Relaxed structures: Ti2N2FBr

Biaxial strain was applied to a sheet of Ti2N2FBr in its plane. Positive strain is tensile. Only the atoms relaxed in the strained cells.

A sheet of Ti2N2FBr, +0.5% biaxial strain in its plane, relaxed in PBEsol (VASP):
6
Lattice="0 -3.9429 0 3.1806 0 0 0 0 17.8896" pbc="T T F"
Br 1.59 -1.971 6.515
Ti 0 -1.971 8.511
N 0 0 8.825
N 1.59 -1.971 9.695
Ti 1.59 0 10.054
F 0 0 11.366

A sheet of Ti2N2FBr, +1% biaxial strain in its plane, relaxed in PBEsol (VASP):
6
Lattice="0 -3.9626 0 3.1964 0 0 0 0 17.8896" pbc="T T F"
Br 1.598 -1.981 6.525
Ti 0 -1.981 8.519
N 0 0 8.826
N 1.598 -1.981 9.693
Ti 1.598 0 10.046
F 0 0 11.358

A sheet of Ti2N2FBr, +1.5% biaxial strain in its plane, relaxed in PBEsol (VASP):
6
Lattice="0 -3.9822 0 3.2122 0 0 0 0 17.8896" pbc="T T F"
Br 1.606 -1.991 6.534
Ti 0 -1.991 8.525
N 0 0 8.827
N 1.606 -1.991 9.691
Ti 1.606 0 10.039
F 0 0 11.35
